Relaxed structures: CaRh2GaSi

Hydrostatic pressure was applied to CaRh2GaSi. The atoms and the lattice relaxed at each pressure.

CaRh2GaSi (I4mm), relaxed in LDA (VASP):
{"group": "I4mm", "cell": {"a": 4.091, "c": 9.954}, "sites": [["Ca", "2a", 0, 0, 0.0002], ["Ga", "2a", 0, 0, 0.6222], ["Rh", "4b", 0, 0.5, 0.2574], ["Si", "2a", 0, 0, 0.3677]]}

CaRh2GaSi (I4mm), relaxed in OFR2 (VASP):
{"group": "I4mm", "cell": {"a": 4.124, "c": 10.054}, "sites": [["Ca", "2a", 0, 0, 0.0001], ["Ga", "2a", 0, 0, 0.623], ["Rh", "4b", 0, 0.5, 0.2573], ["Si", "2a", 0, 0, 0.367]]}

CaRh2GaSi (I4mm), relaxed in HISS+SOC (our DFT code):
{"group": "I4mm", "cell": {"a": 4.168, "c": 9.929}, "sites": [["Ca", "2a", 0, 0, 0.9999], ["Ga", "2a", 0, 0, 0.6271], ["Rh", "4b", 0, 0.5, 0.2585], ["Si", "2a", 0, 0, 0.3608]]}

CaRh2GaSi (I4mm), relaxed in optB88-vdW (CP2K):
{"group": "I4mm", "cell": {"a": 4.193, "c": 10.137}, "sites": [["Ca", "2a", 0, 0, 0.0001], ["Ga", "2a", 0, 0, 0.6228], ["Rh", "4b", 0, 0.5, 0.2577], ["Si", "2a", 0, 0, 0.3664]]}

CaRh2GaSi (I4mm), at 5 GPa, relaxed in r2SCAN (our DFT code):
{"group": "I4mm", "cell": {"a": 4.103, "c": 9.911}, "sites": [["Ca", "2a", 0, 0, 0.0005], ["Ga", "2a", 0, 0, 0.6218], ["Rh", "4b", 0, 0.5, 0.2575], ["Si", "2a", 0, 0, 0.3674]]}

CaRh2GaSi (I4mm), at 5 GPa, relaxed in PBEsol (our DFT code):
{"group": "I4mm", "cell": {"a": 4.073, "c": 9.895}, "sites": [["Ca", "2a", 0, 0, 0.0005], ["Ga", "2a", 0, 0, 0.6205], ["Rh", "4b", 0, 0.5, 0.2575], ["Si", "2a", 0, 0, 0.3688]]}

CaRh2GaSi (I4mm), at 5 GPa, relaxed in OFR2 (VASP):
{"group": "I4mm", "cell": {"a": 4.078, "c": 9.901}, "sites": [["Ca", "2a", 0, 0, 0.0007], ["Ga", "2a", 0, 0, 0.6209], ["Rh", "4b", 0, 0.5, 0.2571], ["Si", "2a", 0, 0, 0.3689]]}

CaRh2GaSi (I4mm), at 5 GPa, relaxed in HISS+SOC (our DFT code):
{"group": "I4mm", "cell": {"a": 4.123, "c": 9.741}, "sites": [["Ca", "2a", 0, 0, 0.0006], ["Ga", "2a", 0, 0, 0.6244], ["Rh", "4b", 0, 0.5, 0.2583], ["Si", "2a", 0, 0, 0.3632]]}

CaRh2GaSi (I4mm), at 5 GPa, relaxed in HSE06 (our DFT code):
{"group": "I4mm", "cell": {"a": 4.114, "c": 9.858}, "sites": [["Ca", "2a", 0, 0, 0.0002], ["Ga", "2a", 0, 0, 0.6234], ["Rh", "4b", 0, 0.5, 0.2582], ["Si", "2a", 0, 0, 0.3648]]}

CaRh2GaSi (I4mm), at 5 GPa, relaxed in optB88-vdW (CP2K):
{"group": "I4mm", "cell": {"a": 4.138, "c": 9.966}, "sites": [["Ca", "2a", 0, 0, 0.0012], ["Ga", "2a", 0, 0, 0.6199], ["Rh", "4b", 0, 0.5, 0.2576], ["Si", "2a", 0, 0, 0.3686]]}

CaRh2GaSi (I4mm), at 10 GPa, relaxed in r2SCAN (our DFT code):
{"group": "I4mm", "cell": {"a": 4.063, "c": 9.781}, "sites": [["Ca", "2a", 0, 0, 0.0009], ["Ga", "2a", 0, 0, 0.6202], ["Rh", "4b", 0, 0.5, 0.2574], ["Si", "2a", 0, 0, 0.3689]]}

CaRh2GaSi (I4mm), at 10 GPa, relaxed in PBEsol (our DFT code):
{"group": "I4mm", "cell": {"a": 4.032, "c": 9.776}, "sites": [["Ca", "2a", 0, 0, 0.0009], ["Ga", "2a", 0, 0, 0.619], ["Rh", "4b", 0, 0.5, 0.2574], ["Si", "2a", 0, 0, 0.3702]]}

CaRh2GaSi (I4mm), at 10 GPa, relaxed in OFR2 (VASP):
{"group": "I4mm", "cell": {"a": 4.036, "c": 9.782}, "sites": [["Ca", "2a", 0, 0, 0.001], ["Ga", "2a", 0, 0, 0.6194], ["Rh", "4b", 0, 0.5, 0.257], ["Si", "2a", 0, 0, 0.3704]]}

CaRh2GaSi (I4mm), at 10 GPa, relaxed in HISS+SOC (our DFT code):
{"group": "I4mm", "cell": {"a": 4.085, "c": 9.602}, "sites": [["Ca", "2a", 0, 0, 0.0011], ["Ga", "2a", 0, 0, 0.6226], ["Rh", "4b", 0, 0.5, 0.2581], ["Si", "2a", 0, 0, 0.3649]]}

CaRh2GaSi (I4mm), at 10 GPa, relaxed in HSE06 (our DFT code):
{"group": "I4mm", "cell": {"a": 4.073, "c": 9.719}, "sites": [["Ca", "2a", 0, 0, 0.0007], ["Ga", "2a", 0, 0, 0.6216], ["Rh", "4b", 0, 0.5, 0.258], ["Si", "2a", 0, 0, 0.3665]]}

CaRh2GaSi (I4mm), at 10 GPa, relaxed in optB88-vdW (CP2K):
{"group": "I4mm", "cell": {"a": 4.091, "c": 9.84}, "sites": [["Ca", "2a", 0, 0, 0.0016], ["Ga", "2a", 0, 0, 0.6183], ["Rh", "4b", 0, 0.5, 0.2574], ["Si", "2a", 0, 0, 0.37]]}

CaRh2GaSi (I4mm), at 15 GPa, relaxed in r2SCAN (our DFT code):
{"group": "I4mm", "cell": {"a": 4.027, "c": 9.676}, "sites": [["Ca", "2a", 0, 0, 0.0012], ["Ga", "2a", 0, 0, 0.619], ["Rh", "4b", 0, 0.5, 0.2573], ["Si", "2a", 0, 0, 0.37]]}

CaRh2GaSi (I4mm), at 15 GPa, relaxed in PBEsol (our DFT code):
{"group": "I4mm", "cell": {"a": 3.995, "c": 9.679}, "sites": [["Ca", "2a", 0, 0, 0.0012], ["Ga", "2a", 0, 0, 0.6178], ["Rh", "4b", 0, 0.5, 0.2572], ["Si", "2a", 0, 0, 0.3713]]}

CaRh2GaSi (I4mm), at 15 GPa, relaxed in LDA (VASP):
{"group": "I4mm", "cell": {"a": 3.972, "c": 9.616}, "sites": [["Ca", "2a", 0, 0, 0.0014], ["Ga", "2a", 0, 0, 0.6177], ["Rh", "4b", 0, 0.5, 0.2569], ["Si", "2a", 0, 0, 0.3719]]}

CaRh2GaSi (I4mm), at 15 GPa, relaxed in LAK (VASP):
{"group": "I4mm", "cell": {"a": 4.079, "c": 9.716}, "sites": [["Ca", "2a", 0, 0, 0.0012], ["Ga", "2a", 0, 0, 0.6183], ["Rh", "4b", 0, 0.5, 0.258], ["Si", "2a", 0, 0, 0.3692]]}

CaRh2GaSi (I4mm), at 15 GPa, relaxed in OFR2 (VASP):
{"group": "I4mm", "cell": {"a": 4.0, "c": 9.681}, "sites": [["Ca", "2a", 0, 0, 0.0014], ["Ga", "2a", 0, 0, 0.6182], ["Rh", "4b", 0, 0.5, 0.2569], ["Si", "2a", 0, 0, 0.3715]]}

CaRh2GaSi (I4mm), at 15 GPa, relaxed in HISS+SOC (our DFT code):
{"group": "I4mm", "cell": {"a": 4.05, "c": 9.494}, "sites": [["Ca", "2a", 0, 0, 0.0014], ["Ga", "2a", 0, 0, 0.6213], ["Rh", "4b", 0, 0.5, 0.258], ["Si", "2a", 0, 0, 0.3661]]}

CaRh2GaSi (I4mm), at 15 GPa, relaxed in HSE06 (our DFT code):
{"group": "I4mm", "cell": {"a": 4.037, "c": 9.612}, "sites": [["Ca", "2a", 0, 0, 0.001], ["Ga", "2a", 0, 0, 0.6202], ["Rh", "4b", 0, 0.5, 0.2579], ["Si", "2a", 0, 0, 0.3678]]}

CaRh2GaSi (I4mm), at 15 GPa, relaxed in optB88-vdW (CP2K):
{"group": "I4mm", "cell": {"a": 4.051, "c": 9.737}, "sites": [["Ca", "2a", 0, 0, 0.0018], ["Ga", "2a", 0, 0, 0.6173], ["Rh", "4b", 0, 0.5, 0.2573], ["Si", "2a", 0, 0, 0.3711]]}
